Relaxed structures: KNaBa2Br6

Biaxial strain was applied to KNaBa2Br6 in the (0001) plane. Positive strain is tensile. The atoms and the rest of the lattice relaxed, so that the only stress is the imposed one.

KNaBa2Br6 (R3), relaxed in r2SCAN (our DFT code):
{"group": "R3", "cell": {"a": 8.055, "c": 21.094}, "sites": [["Ba", "3a", 0, 0, 0.2113], ["Ba", "3a", 0, 0, 0.7157], ["Br", "9b", 0.0032, 0.7159, 0.6064], ["Br", "9b", 0.0126, 0.3725, 0.7771], ["K", "3a", 0, 0, 0.0053], ["Na", "3a", 0, 0, 0.5115]]}

KNaBa2Br6 (R3), relaxed in optPBE-vdW (VASP):
{"group": "R3", "cell": {"a": 8.078, "c": 21.159}, "sites": [["Ba", "3a", 0, 0, 0.2842], ["Ba", "3a", 0, 0, 0.7888], ["Br", "9b", 0.0375, 0.3433, 0.5563], ["Br", "9b", 0.0476, 0.6705, 0.0602], ["K", "3a", 0, 0, 0.9944], ["Na", "3a", 0, 0, 0.4887]]}

KNaBa2Br6 (R3), relaxed in r2SCAN+SOC (our DFT code):
{"group": "R3", "cell": {"a": 8.054, "c": 21.092}, "sites": [["Ba", "3a", 0, 0, 0.2113], ["Ba", "3a", 0, 0, 0.7158], ["Br", "9b", 0.0033, 0.716, 0.6064], ["Br", "9b", 0.0125, 0.3726, 0.7771], ["K", "3a", 0, 0, 0.0053], ["Na", "3a", 0, 0, 0.5115]]}

KNaBa2Br6 (R3), -1.5% biaxial strain in the (0001) plane, relaxed in r2SCAN (our DFT code):
{"group": "R3", "cell": {"a": 7.934, "c": 21.552}, "sites": [["Ba", "3a", 0, 0, 0.2859], ["Ba", "3a", 0, 0, 0.7905], ["Br", "9b", 0.0382, 0.3423, 0.5563], ["Br", "9b", 0.0485, 0.6719, 0.0604], ["K", "3a", 0, 0, 0.9923], ["Na", "3a", 0, 0, 0.4868]]}

KNaBa2Br6 (R3), -1.5% biaxial strain in the (0001) plane, relaxed in PBEsol (our DFT code):
{"group": "R3", "cell": {"a": 7.866, "c": 21.267}, "sites": [["Ba", "3a", 0, 0, 0.2856], ["Ba", "3a", 0, 0, 0.7904], ["Br", "9b", 0.0389, 0.3466, 0.5562], ["Br", "9b", 0.0478, 0.6671, 0.0597], ["K", "3a", 0, 0, 0.994], ["Na", "3a", 0, 0, 0.4876]]}

KNaBa2Br6 (R3), -1.5% biaxial strain in the (0001) plane, relaxed in optPBE-vdW (VASP):
{"group": "R3", "cell": {"a": 7.956, "c": 21.639}, "sites": [["Ba", "3a", 0, 0, 0.2861], ["Ba", "3a", 0, 0, 0.7908], ["Br", "9b", 0.0361, 0.3398, 0.5563], ["Br", "9b", 0.0466, 0.6726, 0.0604], ["K", "3a", 0, 0, 0.9918], ["Na", "3a", 0, 0, 0.4867]]}

KNaBa2Br6 (R3), -1.5% biaxial strain in the (0001) plane, relaxed in r2SCAN+SOC (our DFT code):
{"group": "R3", "cell": {"a": 7.934, "c": 21.546}, "sites": [["Ba", "3a", 0, 0, 0.2096], ["Ba", "3a", 0, 0, 0.7141], ["Br", "9b", 0.0055, 0.7153, 0.6062], ["Br", "9b", 0.009, 0.3716, 0.7771], ["K", "3a", 0, 0, 0.0077], ["Na", "3a", 0, 0, 0.5132]]}

KNaBa2Br6 (R3), -0.75% biaxial strain in the (0001) plane, relaxed in r2SCAN (our DFT code):
{"group": "R3", "cell": {"a": 7.994, "c": 21.32}, "sites": [["Ba", "3a", 0, 0, 0.2104], ["Ba", "3a", 0, 0, 0.715], ["Br", "9b", 0.0042, 0.7157, 0.6064], ["Br", "9b", 0.0108, 0.3722, 0.7771], ["K", "3a", 0, 0, 0.0065], ["Na", "3a", 0, 0, 0.5123]]}

KNaBa2Br6 (R3), -0.75% biaxial strain in the (0001) plane, relaxed in PBEsol (our DFT code):
{"group": "R3", "cell": {"a": 7.926, "c": 21.032}, "sites": [["Ba", "3a", 0, 0, 0.2848], ["Ba", "3a", 0, 0, 0.7895], ["Br", "9b", 0.0004, 0.7154, 0.393], ["Br", "9b", 0.0393, 0.3485, 0.5562], ["K", "3a", 0, 0, 0.9951], ["Na", "3a", 0, 0, 0.4886]]}

KNaBa2Br6 (R3), -0.75% biaxial strain in the (0001) plane, relaxed in optPBE-vdW (VASP):
{"group": "R3", "cell": {"a": 8.017, "c": 21.4}, "sites": [["Ba", "3a", 0, 0, 0.2102], ["Ba", "3a", 0, 0, 0.7149], ["Br", "9b", 0.0048, 0.7138, 0.6064], ["Br", "9b", 0.0082, 0.3703, 0.777], ["K", "3a", 0, 0, 0.0069], ["Na", "3a", 0, 0, 0.5122]]}

KNaBa2Br6 (R3), -0.75% biaxial strain in the (0001) plane, relaxed in r2SCAN+SOC (our DFT code):
{"group": "R3", "cell": {"a": 7.994, "c": 21.318}, "sites": [["Ba", "3a", 0, 0, 0.2851], ["Ba", "3a", 0, 0, 0.7895], ["Br", "9b", 0.0389, 0.3441, 0.5563], ["Br", "9b", 0.049, 0.671, 0.0603], ["K", "3a", 0, 0, 0.9935], ["Na", "3a", 0, 0, 0.4877]]}

KNaBa2Br6 (R3), +0.75% biaxial strain in the (0001) plane, relaxed in r2SCAN (our DFT code):
{"group": "R3", "cell": {"a": 8.115, "c": 20.875}, "sites": [["Ba", "3a", 0, 0, 0.2121], ["Ba", "3a", 0, 0, 0.7165], ["Br", "9b", 0.0021, 0.7161, 0.6065], ["Br", "9b", 0.0142, 0.3728, 0.7771], ["K", "3a", 0, 0, 0.0041], ["Na", "3a", 0, 0, 0.5107]]}

KNaBa2Br6 (R3), +0.75% biaxial strain in the (0001) plane, relaxed in PBEsol (our DFT code):
{"group": "R3", "cell": {"a": 8.046, "c": 20.577}, "sites": [["Ba", "3a", 0, 0, 0.2123], ["Ba", "3a", 0, 0, 0.7166], ["Br", "9b", 0.0187, 0.3729, 0.7773], ["Br", "9b", 0.0508, 0.6686, 0.2737], ["K", "3a", 0, 0, 0.0026], ["Na", "3a", 0, 0, 0.5098]]}

KNaBa2Br6 (R3), +0.75% biaxial strain in the (0001) plane, relaxed in optPBE-vdW (VASP):
{"group": "R3", "cell": {"a": 8.138, "c": 20.925}, "sites": [["Ba", "3a", 0, 0, 0.2121], ["Ba", "3a", 0, 0, 0.7167], ["Br", "9b", 0.0029, 0.7146, 0.6066], ["Br", "9b", 0.0116, 0.3712, 0.7771], ["K", "3a", 0, 0, 0.0044], ["Na", "3a", 0, 0, 0.5104]]}

KNaBa2Br6 (R3), +0.75% biaxial strain in the (0001) plane, relaxed in r2SCAN+SOC (our DFT code):
{"group": "R3", "cell": {"a": 8.115, "c": 20.87}, "sites": [["Ba", "3a", 0, 0, 0.2835], ["Ba", "3a", 0, 0, 0.7878], ["Br", "9b", 0.0395, 0.3476, 0.5562], ["Br", "9b", 0.0495, 0.669, 0.0602], ["K", "3a", 0, 0, 0.9958], ["Na", "3a", 0, 0, 0.4893]]}

KNaBa2Br6 (R3), +1.5% biaxial strain in the (0001) plane, relaxed in r2SCAN (our DFT code):
{"group": "R3", "cell": {"a": 8.176, "c": 20.658}, "sites": [["Ba", "3a", 0, 0, 0.2828], ["Ba", "3a", 0, 0, 0.7871], ["Br", "9b", 0.0396, 0.3493, 0.5561], ["Br", "9b", 0.0496, 0.6678, 0.0601], ["K", "3a", 0, 0, 0.997], ["Na", "3a", 0, 0, 0.49]]}

KNaBa2Br6 (R3), +1.5% biaxial strain in the (0001) plane, relaxed in PBEsol (our DFT code):
{"group": "R3", "cell": {"a": 8.106, "c": 20.359}, "sites": [["Ba", "3a", 0, 0, 0.2827], ["Ba", "3a", 0, 0, 0.7869], ["Br", "9b", 0.0028, 0.7185, 0.3929], ["Br", "9b", 0.0396, 0.3537, 0.5559], ["K", "3a", 0, 0, 0.9985], ["Na", "3a", 0, 0, 0.491]]}

KNaBa2Br6 (R3), +1.5% biaxial strain in the (0001) plane, relaxed in optPBE-vdW (VASP):
{"group": "R3", "cell": {"a": 8.199, "c": 20.692}, "sites": [["Ba", "3a", 0, 0, 0.2131], ["Ba", "3a", 0, 0, 0.7175], ["Br", "9b", 0.002, 0.7148, 0.6067], ["Br", "9b", 0.0132, 0.3715, 0.7771], ["K", "3a", 0, 0, 0.0032], ["Na", "3a", 0, 0, 0.5095]]}

KNaBa2Br6 (R3), +1.5% biaxial strain in the (0001) plane, relaxed in r2SCAN+SOC (our DFT code):
{"group": "R3", "cell": {"a": 8.175, "c": 20.654}, "sites": [["Ba", "3a", 0, 0, 0.2828], ["Ba", "3a", 0, 0, 0.787], ["Br", "9b", 0.0396, 0.3493, 0.5561], ["Br", "9b", 0.0496, 0.668, 0.0601], ["K", "3a", 0, 0, 0.997], ["Na", "3a", 0, 0, 0.49]]}

KNaBa2Br6 (R3), +1.5% biaxial strain in the (0001) plane, other dimensions held, relaxed in r2SCAN (our DFT code):
{"group": "R3", "cell": {"a": 8.176, "c": 21.095}, "sites": [["Ba", "3a", 0, 0, 0.2846], ["Ba", "3a", 0, 0, 0.7888], ["Br", "9b", 0.0016, 0.7158, 0.3931], ["Br", "9b", 0.0375, 0.3501, 0.5557], ["K", "3a", 0, 0, 0.9962], ["Na", "3a", 0, 0, 0.4891]]}

KNaBa2Br6 (R3), +1.5% biaxial strain in the (0001) plane, other dimensions held, relaxed in PBEsol (our DFT code):
{"group": "R3", "cell": {"a": 8.106, "c": 20.802}, "sites": [["Ba", "3a", 0, 0, 0.2846], ["Ba", "3a", 0, 0, 0.7888], ["Br", "9b", 0.0057, 0.7193, 0.3927], ["Br", "9b", 0.0375, 0.3545, 0.5555], ["K", "3a", 0, 0, 0.9976], ["Na", "3a", 0, 0, 0.4899]]}

KNaBa2Br6 (R3), +1.5% biaxial strain in the (0001) plane, other dimensions held, relaxed in optPBE-vdW (VASP):
{"group": "R3", "cell": {"a": 8.199, "c": 21.16}, "sites": [["Ba", "3a", 0, 0, 0.2112], ["Ba", "3a", 0, 0, 0.7155], ["Br", "9b", 0.0137, 0.3692, 0.7776], ["Br", "9b", 0.0467, 0.6674, 0.2736], ["K", "3a", 0, 0, 0.004], ["Na", "3a", 0, 0, 0.5103]]}

KNaBa2Br6 (R3), +1.5% biaxial strain in the (0001) plane, other dimensions held, relaxed in r2SCAN+SOC (our DFT code):
{"group": "R3", "cell": {"a": 8.175, "c": 21.092}, "sites": [["Ba", "3a", 0, 0, 0.2846], ["Ba", "3a", 0, 0, 0.7888], ["Br", "9b", 0.0014, 0.7157, 0.3932], ["Br", "9b", 0.0375, 0.35, 0.5557], ["K", "3a", 0, 0, 0.9962], ["Na", "3a", 0, 0, 0.4891]]}
